Relaxed structures: Y2IrSi2

The outermost plane of Y on both faces of a (100) film of Y2IrSi2 was replaced by Sc, La or Lu. The film has 20 atoms in its cell. They relaxed, at the in-plane lattice that an earlier step gave it.

A (100) film of Y2IrSi2, about 13 Å thick (on the ordered crystal's own axes), relaxed in PBEsol:
20
Lattice="6.448 0 0 0 4.435 0 0 0 24.935" pbc="T T F"
Y 4.885 0 6.526
Si 2.15 2.218 6.56
Ir 6.407 2.218 7.688
Y 1.85 0 8.335
Si 3.951 2.218 8.349
Y 5.082 0 9.832
Si 0.884 2.218 9.943
Ir 3.248 2.218 10.829
Si 5.656 2.218 11.727
Y 1.35 0 11.777
Y 4.574 0 13.158
Si 2.432 2.218 13.208
Ir 0.024 2.218 14.106
Si 4.108 2.218 14.992
Y 1.858 0 15.103
Y 5.074 0 16.6
Si 0.727 2.218 16.586
Ir 3.183 2.218 17.247
Y 1.661 0 18.409
Si 5.374 2.218 18.375

A (100) film of Y2IrSi2, about 13 Å thick (on the ordered crystal's own axes), with Sc for the outermost Y, relaxed in PBEsol:
20
Lattice="6.448 0 0 0 4.435 0 0 0 24.8821" pbc="T T F"
Si 2.057 2.218 6.558
Sc 5.046 0 6.717
Ir 6.374 2.218 7.689
Y 1.887 0 8.322
Si 3.936 2.218 8.286
Y 5.071 0 9.814
Si 0.872 2.218 9.918
Ir 3.236 2.218 10.803
Y 1.342 0 11.743
Si 5.643 2.218 11.703
Y 4.566 0 13.139
Si 2.419 2.218 13.179
Ir 0.012 2.218 14.079
Si 4.096 2.218 14.964
Y 1.847 0 15.068
Y 5.111 0 16.56
Si 0.712 2.218 16.596
Ir 3.15 2.218 17.193
Sc 1.822 0 18.165
Si 5.281 2.218 18.324

A (100) film of Y2IrSi2, about 13 Å thick (on the ordered crystal's own axes), with La for the outermost Y, relaxed in PBEsol:
20
Lattice="6.448 0 0 0 4.435 0 0 0 24.8821" pbc="T T F"
La 4.878 0 6.329
Si 2.16 2.218 6.529
Ir 6.411 2.218 7.662
Y 1.859 0 8.334
Si 3.946 2.218 8.337
Y 5.089 0 9.79
Si 0.887 2.218 9.928
Ir 3.247 2.218 10.802
Si 5.653 2.218 11.7
Y 1.333 0 11.766
Y 4.557 0 13.116
Si 2.429 2.218 13.182
Ir 0.023 2.218 14.08
Si 4.111 2.218 14.954
Y 1.865 0 15.092
Y 5.083 0 16.548
Si 0.722 2.218 16.545
Ir 3.187 2.218 17.22
Si 5.384 2.218 18.353
La 1.655 0 18.553

A (100) film of Y2IrSi2, about 13 Å thick (on the ordered crystal's own axes), with Lu for the outermost Y, relaxed in PBEsol:
20
Lattice="6.448 0 0 0 4.435 0 0 0 24.8821" pbc="T T F"
Si 2.12 2.218 6.546
Lu 4.985 0 6.576
Ir 6.392 2.218 7.67
Y 1.862 0 8.305
Si 3.933 2.218 8.318
Y 5.076 0 9.81
Si 0.871 2.218 9.916
Ir 3.238 2.218 10.802
Y 1.342 0 11.746
Si 5.645 2.218 11.702
Y 4.566 0 13.136
Si 2.421 2.218 13.18
Ir 0.014 2.218 14.08
Si 4.095 2.218 14.966
Y 1.852 0 15.072
Y 5.086 0 16.577
Si 0.709 2.218 16.564
Ir 3.168 2.218 17.212
Lu 1.761 0 18.306
Si 5.344 2.218 18.337
